Relaxed structures: In2Ga3AlN6

One point defect at a time was put into In2Ga3AlN6: N vacancy (site 1 of 6); N vacancy (site 2 of 6); Al-on-In antisite (site 1 of 2). The perfect cell has 36 atoms. Its lattice was held, and the atoms relaxed.

A neutral N vacancy (site 1 of 6) in In2Ga3AlN6 (P3m1), 36-atom cell, relaxed in PBE (VASP):
{"group": "P31m", "cell": {"a": 5.749, "c": 16.312}, "sites": [["Al", "3c", 0, 0.3336, 0.6672], ["Ga", "1a", 0, 0, 0.156], ["Ga", "1a", 0, 0, 0.5144], ["Ga", "1a", 0, 0, 0.8218], ["Ga", "2b", "1/3", "2/3", 0.1709], ["Ga", "2b", "1/3", "2/3", 0.5124], ["Ga", "2b", "1/3", "2/3", 0.8214], ["In", "3c", 0, 0.3036, 0.3407], ["In", "3c", 0, 0.335, 0.9941], ["N", "1a", 0, 0, 0.635], ["N", "1a", 0, 0, 0.9422], ["N", "2b", "1/3", "2/3", 0.2906], ["N", "2b", "1/3", "2/3", 0.634], ["N", "2b", "1/3", "2/3", 0.9412], ["N", "3c", 0, 0.3331, 0.4759], ["N", "3c", 0, 0.3333, 0.7838], ["N", "3c", 0, 0.3342, 0.1324]]}

A neutral N vacancy (site 2 of 6) in In2Ga3AlN6 (P3m1), 36-atom cell, spin-polarized, relaxed in PBE (VASP):
{"group": "P31m", "cell": {"a": 5.749, "c": 16.312}, "sites": [["Al", "1a", 0, 0, 0.6675], ["Al", "2b", "1/3", "2/3", 0.6695], ["Ga", "3c", 0, 0.6498, 0.1655], ["Ga", "3c", 0, 0.6659, 0.5133], ["Ga", "3c", 0, 0.6725, 0.8246], ["In", "1a", 0, 0, 0.0137], ["In", "1a", 0, 0, 0.3403], ["In", "2b", "1/3", "2/3", 0.3393], ["In", "2b", "1/3", "2/3", 0.9905], ["N", "1a", 0, 0, 0.4751], ["N", "1a", 0, 0, 0.7833], ["N", "2b", "1/3", "2/3", 0.1264], ["N", "2b", "1/3", "2/3", 0.4741], ["N", "2b", "1/3", "2/3", 0.7865], ["N", "3c", 0, 0.6656, 0.6347], ["N", "3c", 0, 0.6682, 0.2834], ["N", "3c", 0, 0.6809, 0.9443]]}

A neutral Al-on-In antisite (site 1 of 2) in In2Ga3AlN6 (P3m1), 36-atom cell, relaxed in PBE (VASP):
{"group": "P31m", "cell": {"a": 5.749, "c": 16.312}, "sites": [["Al", "1a", 0, 0, 0.6685], ["Al", "1a", 0, 0, 0.9924], ["Al", "2b", "1/3", "2/3", 0.6711], ["Ga", "3c", 0, 0.6648, 0.5134], ["Ga", "3c", 0, 0.6715, 0.1631], ["Ga", "3c", 0, 0.6724, 0.8274], ["In", "1a", 0, 0, 0.3407], ["In", "2b", "1/3", "2/3", 0.3366], ["In", "2b", "1/3", "2/3", 0.9945], ["N", "1a", 0, 0, 0.1149], ["N", "1a", 0, 0, 0.4762], ["N", "1a", 0, 0, 0.7849], ["N", "2b", "1/3", "2/3", 0.1286], ["N", "2b", "1/3", "2/3", 0.4737], ["N", "2b", "1/3", "2/3", 0.7891], ["N", "3c", 0, 0.6652, 0.6358], ["N", "3c", 0, 0.6708, 0.2837], ["N", "3c", 0, 0.697, 0.9484]]}
